MgCdCl2Br2 (Cm)

The starting structure is that of CdCl2 (R-3m), with 1/2 of the Cd replaced by Mg and 1/2 of the Cl replaced by Br in one ordered arrangement.

The geometry is from PBE+D3(BJ) (GPAW, 550 eV cutoff) under symmetry constraints. Single-point runs followed with the hybrid HSE06 (VASP). Values from the machine-learned potential PET-OMAD-S+D3(BJ) follow a separate relaxation.

Computing times, on virtual CPUs of a shared server
Method | k-points | One run
PBE+D3(BJ) (GPAW) | 7×7×4 | 2.6 min on 2 CPUs
r2SCAN+rVV10 (VASP) | 7×7×4 | not given
HSE06 (VASP) | 4×4×2 | not given
PET-OMAD-S+D3(BJ) | n/a | under 1 s on 1 CPU
One run is the wall time to compute the 6-atom cell from scratch, at fixed geometry with those k-points, plus any analysis of its bands, orbitals and charges, which differs between methods.

The formation energy's elemental references include the Br2 molecule.

The crystal is monoclinic, Cm (No. 8), with a = 12.471 Å, b = 3.818 Å, c = 6.624 Å, β = 101.9°. Its sites are Mg 2a (0.9981, 0, 0.007); Cl 2a (0.1154, 0, 0.362), 2a (0.3881, 0, 0.110); Br 2a (0.6269, 0, 0.893), 2a (0.8698, 0, 0.626); Cd 2a (0.5017, 0, 0.501). Mg has 3 Br at 2.69 to 2.70 and 3 Cl at 2.50 to 2.53 Å; Cd has 3 Br at 2.74 to 2.76 and 3 Cl at 2.65 to 2.68 Å.

At 0 K, PET-OMAD-S+D3(BJ) finds no imaginary vibration in a supercell of 48 atoms.

Property | Method and value
Band gap (eV) | PBE+D3(BJ) gives 3.36, HSE06 gives 4.64
Formation energy (eV/atom) | PBE+D3(BJ) gives −1.503, PET-OMAD-S+D3(BJ) gives −1.500
Volume per atom (Å³) | PBE+D3(BJ) gives 25.72, PET-OMAD-S+D3(BJ) gives 24.14
Bulk modulus (GPa) | PET-OMAD-S+D3(BJ) gives 24
Harmonic-mean electron mass (m_e) | PBE+D3(BJ) gives 0.383
Harmonic-mean hole mass (m_e) | PBE+D3(BJ) gives 1.13

In PBE+D3(BJ) the gap is indirect; the valence edge is mainly Br p.